Crystal record: Ta4IrAg3 (Pmmm)

This crystal was built from Hf4IrZn3 (Pmmm) by replacing Hf by Ta, then replacing Zn by Ag.

We optimised the atoms and lattice with plane-wave r2SCAN, keeping the symmetry. For comparison we relaxed it with the hybrid HSE06 and PBEsol.

Computing times, on virtual CPUs of a shared AMD EPYC server
Method | k-points | One run
r2SCAN | 9×9×5 | 80 s on 1 CPU
PBEsol | 9×9×5 | 60 s on 1 CPU
r2SCAN+rVV10 | 9×9×5 | 51 s on 1 CPU
HSE06 | 7×7×4 | 2.6 min on 4 CPUs
One run is the wall time to compute the 8-atom cell from scratch, at fixed geometry with those k-points, plus any analysis of its bands, orbitals and charges, which differs between methods.

HSE06 tends to make a metal's bands too wide and its moments too large, so a GGA is often nearer to measurement. The density of states is a broadened average over interpolated bands, and can be 20% or more from the value at the Fermi level itself.

The crystal is orthorhombic (Pmmm). Its primitive cell in JSON:
{"lattice_angstrom": [[4.1662, 0.0, 0.0], [0.0, 4.0659, 0.0], [0.0, 0.0, 7.937]], "species": ["Ag", "Ag", "Ag", "Ta", "Ta", "Ta", "Ta", "Ir"], "fractional": [[0.5, 0.5, 0.5], [0.5, 0.0, 0.2495], [0.5, 0.0, 0.7505], [0.0, 0.0, 0.0], [0.0, 0.0, 0.5], [0.0, 0.5, 0.2384], [0.0, 0.5, 0.7616], [0.5, 0.5, 0.0]]}

Property | r2SCAN | HSE06 | PBEsol
Formation energy (eV/atom) | 0.162 | 0.178 | 0.113
Volume per atom (Å³) | 16.81 | 16.83 | 16.48
Bulk modulus (GPa) | n/a | n/a | 205
Density of states at E_F (states/eV per atom) | 0.69 | 0.59 | 0.73
Shear modulus (GPa) | n/a | n/a | 75
Debye temperature from elasticity (K) | n/a | n/a | 288
Highest phonon at Γ (cm⁻¹) | n/a | n/a | 196

It has no band gap in r2SCAN, and the states at the Fermi level are mainly Ta d. It has none in HSE06 either. The machine-learned potential SevenNet-0 has no result, as it relaxes the crystal to another structure.

At 0 K, PBEsol finds no imaginary vibration at the zone centre. In r2SCAN it is unstable against its elements.